Computed properties of ScNbP2 (P4/mmm)

ScNbP2 was modelled from ScZrP2 (R-3m) by rearranging the Sc and Zr atoms into a pattern of space group P4/mmm, then replacing Zr by Nb.

How was it computed?
r2SCAN: meta-GGA DFT (VASP), gave the structure
HSE06: hybrid DFT (VASP), at the r2SCAN geometry
PBEsol: plane-wave DFT (VASP), relaxed for itself

Computing times, on virtual CPUs of a shared Intel Xeon server
Method | k-points | One run
r2SCAN (VASP) | 9×9×7 | not given
PBEsol (VASP) | 9×9×7 | not given
TPSS (Quantum ESPRESSO) | 9×9×7 | 9.9 min on 1 CPU
OFR2 (VASP) | 9×9×7 | not given
HSE06 (VASP) | 8×8×6 | not given
RPA@r2SCAN (VASP) | n/a | not given
PBEsol+DMFT (w2dynamics) | 14×14×10 | not given
One run is the wall time to compute the 4-atom cell from scratch, at fixed geometry with those k-points, plus any analysis of its bands, orbitals and charges, which differs between methods. HSE06 (VASP) takes its exact exchange from every second k-point along each axis. The RPA's time for a cell covers about twenty starts of its program, on the primitive cell and several k-meshes, which count as one run. DMFT's k-points and times are for primitive cells, which can have fewer atoms, and one run covers its bands and all the iterations of its loop.

The formation energy's elemental references include orthorhombic P. The Fermi velocity is from interpolated bands, which at times puts it 10 to 20% too low. HSE06 tends to make a metal's bands too wide and its moments too large, so a GGA is often nearer to measurement. The density of states is a broadened average over interpolated bands, and can be 20% or more from the value at the Fermi level itself.

Where are the atoms?
{"space_group": "P4/mmm (No. 123)", "abc_angstrom": [3.653, 3.653, 5.153], "angles": [90, 90, 90], "sites": [["P", "1b", 0, 0, 0.5], ["P", "1c", 0.5, 0.5, 0], ["Sc", "1a", 0, 0, 0], ["Nb", "1d", 0.5, 0.5, 0.5]]}

What does the calculation predict?
Formation energy (eV/atom): r2SCAN gives −1.183, PBEsol gives −1.118
Volume per atom (Å³): r2SCAN gives 17.19, PBEsol gives 16.62
Density of states at E_F (states/eV per atom): r2SCAN gives 0.53, HSE06 gives 0.40, PBEsol gives 0.52
Highest phonon at Γ (cm⁻¹): PBEsol gives 398
Mean Fermi velocity (10⁵ m/s): r2SCAN gives 6.2, HSE06 gives 8.3, PBEsol gives 6.2

It has no band gap in r2SCAN, and the states at the Fermi level are mainly Nb d and Sc d. It has none in HSE06 either. Dynamical mean-field theory (PBEsol+DMFT in w2dynamics; U = 3 eV and J = 0.48 eV on Nb d; a static U of 2 eV on P p) describes the paramagnet at 600 K. Such results depend on U and J, and some true Mott insulators stay metals. The paramagnet is a Fermi liquid. It has a mass enhancement of 1.1 and no large unscreened d moment.

What is known of its stability?
At 0 K, PBEsol finds no imaginary vibration at the zone centre, though the machine-learned potential PET-OMAD-S finds it unstable, with imaginary vibration in a supercell of 32 atoms (down to 108i cm⁻¹). The RPA's numerical error is about 5 meV per atom in a crystal with a clear gap and 15 in one without, or at times three times that, so it doesn't resolve smaller differences. In RPA@r2SCAN (VASP), at the r2SCAN geometry, this crystal's formation energy from the elements is −1.122 eV/atom.